Relaxed structures: Ga5AlPAs5

The amount of Te in Ga5AlPAs5 was varied, by putting it in place of one As atom (site 4 of 5) in cells of 36 and 12 atoms. In each cell the atoms and the lattice relaxed.

Te substituting for As (site 4 of 5) in Ga5AlPAs5 (P3m1), 6.67% Te, relaxed in PBE (VASP):
{"group": "P31m", "cell": {"a": 7.029, "c": 19.975}, "sites": [["Al", "1a", 0, 0, 0.5105], ["Al", "2b", "1/3", "2/3", 0.5019], ["As", "1a", 0, 0, 0.7102], ["As", "2b", "1/3", "2/3", 0.3762], ["As", "2b", "1/3", "2/3", 0.7114], ["As", "3c", 0, 0.663, 0.5439], ["As", "3c", 0, 0.6641, 0.2023], ["As", "3c", 0, 0.6674, 0.8781], ["Ga", "1a", 0, 0, 0.1618], ["Ga", "1a", 0, 0, 0.836], ["Ga", "2b", "1/3", "2/3", 0.159], ["Ga", "2b", "1/3", "2/3", 0.8371], ["Ga", "3c", 0, 0.6383, 0.326], ["Ga", "3c", 0, 0.6654, 0.6702], ["Ga", "3c", 0, 0.6676, 0.0034], ["P", "1a", 0, 0, 0.0413], ["P", "2b", "1/3", "2/3", 0.0394], ["Te", "1a", 0, 0, 0.3745]]}

Te substituting for As (site 4 of 5) in Ga5AlPAs5 (P3m1), 20% Te, spin-polarized, relaxed in PBE (VASP):
12
Lattice="3.5195 0 -2.032 -3.5195 0 -2.032 0 20.6736 0" pbc="T T T"
Ga 1.173 0.03 -2.032
As 1.173 2.531 -2.032
Ga 1.173 6.707 -2.032
As 1.173 9.234 -2.032
Ga 1.173 14.122 -2.032
As 1.173 16.72 -2.032
Ga 0 3.357 0
As 0 5.882 0
Al 0 9.996 0
Te 0 12.687 0
Ga 0 17.584 0
P 0 19.981 0
